Relaxed structures: FeCo3Al2

A uniaxial stress strained FeCo3Al2 along [001]. Positive strain is tensile. The atoms and the rest of the lattice relaxed, so that the only stress is the imposed one.

FeCo3Al2 (P4/mmm), spin-polarized, relaxed in WC (GPAW):
{"group": "P4/mmm", "cell": {"a": 2.836, "c": 8.467}, "sites": [["Al", "2g", 0, 0, 0.332], ["Co", "1d", 0.5, 0.5, 0.5], ["Co", "2h", 0.5, 0.5, 0.1603], ["Fe", "1a", 0, 0, 0]]}

FeCo3Al2 (P4/mmm), -0.5% uniaxial strain along [001], spin-polarized, relaxed in PBEsol (VASP):
{"group": "P4/mmm", "cell": {"a": 2.829, "c": 8.396}, "sites": [["Al", "2g", 0, 0, 0.3318], ["Co", "1d", 0.5, 0.5, 0.5], ["Co", "2h", 0.5, 0.5, 0.1599], ["Fe", "1a", 0, 0, 0]]}

FeCo3Al2 (P4/mmm), -0.5% uniaxial strain along [001], spin-polarized, relaxed in WC (GPAW):
{"group": "P4/mmm", "cell": {"a": 2.84, "c": 8.426}, "sites": [["Al", "2g", 0, 0, 0.3319], ["Co", "1d", 0.5, 0.5, 0.5], ["Co", "2h", 0.5, 0.5, 0.1604], ["Fe", "1a", 0, 0, 0]]}

FeCo3Al2 (P4/mmm), +0.5% uniaxial strain along [001], spin-polarized, relaxed in PBEsol (VASP):
{"group": "P4/mmm", "cell": {"a": 2.819, "c": 8.48}, "sites": [["Al", "2g", 0, 0, 0.3319], ["Co", "1d", 0.5, 0.5, 0.5], ["Co", "2h", 0.5, 0.5, 0.1596], ["Fe", "1a", 0, 0, 0]]}

FeCo3Al2 (P4/mmm), +0.5% uniaxial strain along [001], spin-polarized, relaxed in WC (GPAW):
{"group": "P4/mmm", "cell": {"a": 2.831, "c": 8.51}, "sites": [["Al", "2g", 0, 0, 0.332], ["Co", "1d", 0.5, 0.5, 0.5], ["Co", "2h", 0.5, 0.5, 0.1602], ["Fe", "1a", 0, 0, 0]]}

FeCo3Al2 (P4/mmm), +1% uniaxial strain along [001], spin-polarized, relaxed in PBEsol (VASP):
{"group": "P4/mmm", "cell": {"a": 2.815, "c": 8.522}, "sites": [["Al", "2g", 0, 0, 0.3319], ["Co", "1d", 0.5, 0.5, 0.5], ["Co", "2h", 0.5, 0.5, 0.1595], ["Fe", "1a", 0, 0, 0]]}

FeCo3Al2 (P4/mmm), +1% uniaxial strain along [001], spin-polarized, relaxed in WC (GPAW):
{"group": "P4/mmm", "cell": {"a": 2.826, "c": 8.553}, "sites": [["Al", "2g", 0, 0, 0.332], ["Co", "1d", 0.5, 0.5, 0.5], ["Co", "2h", 0.5, 0.5, 0.1601], ["Fe", "1a", 0, 0, 0]]}

FeCo3Al2 (P4/mmm), +1% uniaxial strain along [001], other dimensions held, spin-polarized, relaxed in PBEsol (VASP):
{"group": "P4/mmm", "cell": {"a": 2.824, "c": 8.522}, "sites": [["Al", "2g", 0, 0, 0.3319], ["Co", "1d", 0.5, 0.5, 0.5], ["Co", "2h", 0.5, 0.5, 0.1594], ["Fe", "1a", 0, 0, 0]]}

FeCo3Al2 (P4/mmm), +1% uniaxial strain along [001], other dimensions held, spin-polarized, relaxed in WC (GPAW):
{"group": "P4/mmm", "cell": {"a": 2.836, "c": 8.553}, "sites": [["Al", "2g", 0, 0, 0.332], ["Co", "1d", 0.5, 0.5, 0.5], ["Co", "2h", 0.5, 0.5, 0.16], ["Fe", "1a", 0, 0, 0]]}
